Computed properties of TaAlCo4Mo2 (P-4m2)

This crystal was built from TaNbW4Mo2 (P-4m2) by replacing W by Co, then replacing Nb by Al.

Method
VASP relaxed the cell in r2SCAN, with PBE PAW potentials (Al, Co, Mo_sv, Ta_pv), a 500 eV cutoff, Gaussian smearing of 0.1 eV. That geometry also served for RPA@r2SCAN (VASP). A copy was also relaxed with PBEsol (VASP).

Computing times, on virtual CPUs of a shared AMD EPYC server
Method | k-points | One run
r2SCAN (VASP) | 9×9×7 | not given
PBEsol (VASP) | 9×9×7 | not given
RPA@r2SCAN (VASP) | n/a | not given
PBEsol+DMFT (w2dynamics) | 10×10×8 | 14 min on 16 CPUs
One run is the wall time to compute the 8-atom cell from scratch, at fixed geometry with those k-points, plus any analysis of its bands, orbitals and charges, which differs between methods. The RPA's time for a cell covers about twenty starts of its program, on the primitive cell and several k-meshes, which count as one run. DMFT's k-points and times are for primitive cells, which can have fewer atoms, and one run covers its bands and all the iterations of its loop.

A machine-learned potential finds that this structure, once disturbed, distorts and gains at least 140 meV per atom. The properties listed below are for a state with no moment on Co. The RPA's numerical error is about 5 meV per atom in a crystal with a clear gap and 15 in one without, or at times three times that, so it doesn't resolve smaller differences. Its formation energies count from magnetic elements whose own energies can be 0.1 to 0.2 eV per atom off. The density of states is a broadened average over interpolated bands, and can be 20% or more from the value at the Fermi level itself. A review of the runs doubts the density of states, as the average over energy may be far from the value at the Fermi level itself, and can even change the other way.

Structure
The crystal is tetragonal (P-4m2). Its primitive cell in extended XYZ format, in Å:
8
Lattice="-4.182 0 0 0 -4.182 0 0 0 5.8516" pbc="T T T"
Al -2.091 -2.091 2.926
Mo 0 -2.091 4.337
Mo -2.091 0 1.515
Ta 0 0 0
Co -2.091 -2.091 0
Co 0 0 2.926
Co 0 -2.091 1.474
Co -2.091 0 4.378

Stability
At 0 K, the machine-learned potential PET-OMat-S finds it unstable, with imaginary vibration in a supercell of 64 atoms (down to 72i cm⁻¹). In r2SCAN it is unstable against its elements.

Properties
Property | r2SCAN | PBEsol | RPA@r2SCAN
Formation energy (eV/atom) | 0.170 | 0.022 | 0.089
Volume per atom (Å³) | 12.79 | 12.63 | n/a
Density of states at E_F (states/eV per atom) | 0.37 | 0.49 | n/a

It has no band gap in r2SCAN, and the states at the Fermi level are mainly Co d. Dynamical mean-field theory (PBEsol+DMFT in w2dynamics; U = 7.3 eV and J = 0.88 eV on Co d; U = 3.2 eV and J = 0.53 eV on Mo d) describes the paramagnet at 600 K. Such results depend on U and J. The paramagnet is a Fermi liquid. It has a mass enhancement of 1.4 and no large unscreened d moment.